Relaxed structures: Pt2Au13

One point defect at a time was put into Pt2Au13: Pt interstitial; O interstitial. The perfect cell has 30 atoms. Its lattice was held, and the atoms relaxed.

A neutral Pt interstitial in Pt2Au13 (P-1), 30-atom cell, relaxed in r2SCAN:
31
Lattice="-4.1811 2.2856 -7.2313 -5.0298 7.0768 -0.0158 5.0358 7.1039 -0.0051" pbc="T T T"
Au -9.066 9.375 -7.186
Au -0.952 11.591 -7.221
Au -4.121 9.471 -6.675
Au -5.12 14.016 -6.467
Au -3.251 4.815 -5.826
Au -5.178 7.085 -5.758
Au -1.551 9.385 -5.711
Au -6.72 9.452 -5.686
Au -3.37 11.881 -5.733
Au -0.816 11.888 -4.486
Au -2.774 7.19 -4.425
Pt 0.95 9.813 -4.365
Au -0.755 4.857 -4.29
Au -2.58 14.172 -4.321
Pt -4.356 9.491 -4.071
Pt -0.205 7.592 -4.017
Au -3.182 4.829 -2.953
Au -1.788 2.212 -2.858
Pt -4.996 7.081 -2.876
Au -1.772 9.42 -2.899
Au -3.236 11.703 -2.917
Pt 0.259 6.537 -1.892
Au -0.611 11.692 -1.818
Au 0.793 9.254 -1.534
Au -0.966 4.343 -1.354
Au 2.819 6.909 -1.364
Au -2.426 6.994 -1.429
Au -4.187 9.337 -1.373
Au 1.508 4.768 -0.072
Au -1.672 9.306 -0.086
Au 1.679 11.782 -0.043

A neutral Pt interstitial in Pt2Au13 (P-1), 30-atom cell, relaxed in PBEsol:
31
Lattice="-4.1361 2.2756 -7.1641 -4.9852 7.0177 -0.0191 4.9808 7.0372 -0.0159" pbc="T T T"
Au -0.919 11.506 -7.158
Au -8.967 9.305 -7.121
Au -4.101 9.39 -6.639
Au -5.057 13.913 -6.402
Au -3.237 4.773 -5.777
Au -5.136 7.026 -5.722
Au -1.559 9.315 -5.66
Au -3.336 11.777 -5.7
Au -6.661 9.374 -5.635
Au -2.761 7.122 -4.403
Au -0.817 11.79 -4.445
Au -0.758 4.81 -4.27
Pt 0.926 9.72 -4.325
Au -2.576 14.054 -4.292
Pt -4.312 9.408 -4.053
Pt -0.233 7.527 -3.977
Au -3.158 4.789 -2.926
Pt -4.952 7.02 -2.856
Au -1.758 9.343 -2.869
Au -3.208 11.602 -2.907
Au -1.766 2.195 -2.83
Pt 0.282 6.485 -1.895
Au -0.621 11.591 -1.8
Au 0.79 9.183 -1.505
Au -0.945 4.315 -1.364
Au -2.389 6.94 -1.427
Au -4.152 9.258 -1.373
Au 2.8 6.857 -1.341
Au 1.506 4.721 -0.081
Au -1.67 9.237 -0.08
Au 1.661 11.677 -0.069

A neutral O interstitial in Pt2Au13 (P-1), 30-atom cell, relaxed in r2SCAN:
31
Lattice="-4.1811 2.2856 -7.2313 -5.0298 7.0768 -0.0158 5.0358 7.1039 -0.0051" pbc="T T T"
Au 0.799 9.371 -7.162
Au -0.874 11.715 -7.21
Au -4.22 9.359 -7.065
Au -2.574 14.028 -7.145
Au -0.2 6.893 -6.062
Au -3.309 4.703 -5.791
Au -3.386 11.719 -5.752
Au -4.952 7.033 -5.705
Au -6.721 9.376 -5.683
Au -1.683 9.377 -5.747
Au -0.78 11.787 -4.362
Au -0.836 4.698 -4.277
Au -2.488 7.049 -4.266
Pt -4.181 9.388 -4.264
Pt 0.865 9.645 -4.332
Au -2.24 14.045 -4.269
O 0.738 7.627 -4.247
Au -1.678 2.31 -2.85
Au -1.67 9.409 -2.908
Au -3.405 11.772 -2.912
Au -3.337 4.727 -2.844
Pt -4.956 7.083 -2.808
Pt -0.17 6.97 -2.56
Au -0.848 11.824 -1.569
Au -4.221 9.4 -1.454
Au 0.805 9.41 -1.471
Au 2.479 7.05 -1.424
Au -0.933 4.646 -1.331
Au -2.604 6.999 -1.304
Au 1.57 4.705 -0.068
Au -1.719 9.359 -0.07

A neutral O interstitial in Pt2Au13 (P-1), 30-atom cell, relaxed in PBEsol:
31
Lattice="-4.1361 2.2756 -7.1641 -4.9852 7.0177 -0.0191 4.9808 7.0372 -0.0159" pbc="T T T"
Au -0.862 11.615 -7.151
Au 0.789 9.293 -7.104
Au -2.548 13.922 -7.094
Au -4.175 9.288 -7.006
Au -0.193 6.841 -6.008
Au -3.278 4.67 -5.742
Au -4.91 6.976 -5.667
Au -1.666 9.299 -5.7
Au -3.354 11.632 -5.709
Au -6.661 9.3 -5.64
Pt 0.85 9.567 -4.29
Au -0.789 11.686 -4.331
Au -0.831 4.658 -4.249
Au -2.466 6.99 -4.242
O 0.726 7.563 -4.217
Pt -4.148 9.311 -4.231
Au -2.234 13.932 -4.244
Au -1.659 9.324 -2.884
Au -3.374 11.675 -2.893
Au -1.664 2.293 -2.827
Au -3.305 4.695 -2.818
Pt -4.909 7.021 -2.792
Pt -0.171 6.905 -2.544
Au -0.846 11.713 -1.562
Au 0.795 9.329 -1.457
Au 2.455 6.991 -1.421
Au -4.182 9.322 -1.444
Au -0.923 4.598 -1.331
Au -2.581 6.945 -1.3
Au 1.554 4.67 -0.074
Au -1.707 9.275 -0.072
